Relaxed structures: SnSi4

In SnSi4, one Sn atom in 6 was replaced by Sb, Er or Bi. All runs used one cell of 30 atoms, in which the atoms and the lattice relaxed.

Sb substituting for Sn in SnSi4 (C2/m), 1 in 6, relaxed in r2SCAN (VASP):
30
Lattice="-6.6206 -6.008 -0.019 -6.6206 6.008 -0.019 4.7906 0 -8.5025" pbc="T T T"
Si -0.663 -2.003 -8.47
Si -7.28 -0.011 -8.495
Si -0.659 2.014 -8.476
Sn -6.564 -2.003 -7.071
Sn 0.037 0 -7.056
Sn -6.584 2.003 -7.074
Si -4.037 -2.003 -6.475
Si 2.561 -0.009 -6.451
Si -4.06 2.012 -6.47
Si -3.567 -4.008 -5.272
Si -3.567 0.003 -5.272
Si -3.576 4.005 -5.256
Si -7.87 -2.003 -4.834
Si -1.253 0.016 -4.804
Si -7.874 1.987 -4.823
Si -0.574 -2.003 -3.739
Si -7.197 -0.013 -3.722
Si -0.576 2.015 -3.703
Si -4.871 -4.017 -3.291
Si -4.871 0.011 -3.291
Si -4.878 4.005 -3.267
Si -4.437 -2.003 -2.08
Si -11.028 0.001 -2.085
Si -4.408 2.001 -2.066
Sb -1.874 -2.003 -1.453
Sn -8.506 -0.01 -1.492
Sn -1.885 2.013 -1.473
Si -7.777 -2.003 -0.064
Si -7.772 1.971 -0.051
Si -1.152 0.032 -0.032

Sb substituting for Sn in SnSi4 (C2/m), 1 in 6, relaxed in PBEsol (VASP):
30
Lattice="-6.6051 -6.0001 -0.0191 -6.6051 6.0001 -0.0191 4.779 0 -8.4844" pbc="T T T"
Si -0.658 -2 -8.454
Si -7.26 -0.013 -8.477
Si -0.655 2.013 -8.458
Sn -6.545 -2 -7.056
Sn -6.569 2 -7.06
Sn 0.036 0 -7.041
Si -4.026 -2 -6.457
Si -4.054 2.01 -6.452
Si 2.551 -0.01 -6.433
Si -3.558 -4.004 -5.262
Si -3.558 0.004 -5.262
Si -3.57 4 -5.244
Si -7.852 -2 -4.825
Si -1.249 0.018 -4.793
Si -7.854 1.982 -4.812
Si -0.574 -2 -3.733
Si -7.18 -0.015 -3.714
Si -0.575 2.015 -3.694
Si -4.857 -4.011 -3.286
Si -4.857 0.011 -3.286
Si -4.867 4 -3.259
Si -4.425 -2 -2.081
Si -11.003 0.002 -2.085
Si -4.397 1.998 -2.066
Sn -8.488 -0.011 -1.489
Sn -1.883 2.011 -1.47
Sb -1.87 -2 -1.449
Si -7.76 -2 -0.065
Si -1.152 0.034 -0.03
Si -7.757 1.966 -0.049

Bi substituting for Sn in SnSi4 (C2/m), 1 in 6, relaxed in r2SCAN (VASP):
30
Lattice="-6.6495 -6.0083 -0.011 -6.6495 6.0083 -0.011 4.8219 0 -8.5344" pbc="T T T"
Si -0.678 -2.003 -8.486
Si -7.29 -0.005 -8.51
Si 3.69 0.077 -8.526
Si -2.96 1.926 -8.537
Si -0.64 2.007 -8.5
Sn -6.59 -2.003 -7.086
Sn 0.063 -0.004 -7.079
Sn -6.587 2.006 -7.09
Si -4.064 -2.003 -6.49
Si 2.591 -0.003 -6.462
Si -4.058 2.006 -6.473
Si -3.582 -4.001 -5.269
Si -3.582 -0.005 -5.269
Si -3.563 4.006 -5.264
Si -7.904 1.99 -4.853
Si -7.888 -2.003 -4.841
Si -1.255 0.013 -4.842
Si -0.525 -2.003 -3.82
Si -7.232 -0.003 -3.726
Si -0.582 2.006 -3.715
Si -4.908 -4.017 -3.295
Si -4.908 0.012 -3.295
Si -4.877 4.006 -3.288
Si -4.549 -2.003 -2.082
Si -11.07 0 -2.075
Si -4.421 2.003 -2.064
Bi -1.889 -2.003 -1.468
Sn -8.539 -0.012 -1.486
Sn -1.89 2.015 -1.475
Si -7.826 -2.003 -0.046

Bi substituting for Sn in SnSi4 (C2/m), 1 in 6, relaxed in PBEsol (VASP):
30
Lattice="-6.6305 -6.0049 -0.0092 -6.6305 6.0049 -0.0092 4.8103 0 -8.5113" pbc="T T T"
Si -0.669 -2.002 -8.461
Si -7.264 -0.006 -8.485
Si 3.677 0.08 -8.502
Si -2.953 1.922 -8.512
Si -0.633 2.007 -8.476
Sn -6.568 -2.002 -7.063
Sn 0.065 -0.003 -7.059
Sn -6.566 2.004 -7.068
Si -4.05 -2.002 -6.465
Si 2.582 -0.004 -6.438
Si -4.048 2.006 -6.447
Si -3.571 -3.999 -5.255
Si -3.571 -0.004 -5.255
Si -3.553 4.003 -5.248
Si -7.863 -2.002 -4.824
Si -1.25 0.016 -4.827
Si -7.88 1.985 -4.836
Si -0.527 -2.002 -3.809
Si -7.21 -0.005 -3.713
Si -0.579 2.007 -3.704
Si -4.889 -4.017 -3.286
Si -4.889 0.014 -3.286
Si -4.862 4.003 -3.275
Si -4.53 -2.002 -2.081
Si -11.039 0 -2.073
Si -4.408 2.002 -2.064
Bi -1.884 -2.002 -1.461
Sn -8.517 -0.014 -1.48
Sn -1.887 2.016 -1.471
Si -7.804 -2.002 -0.043
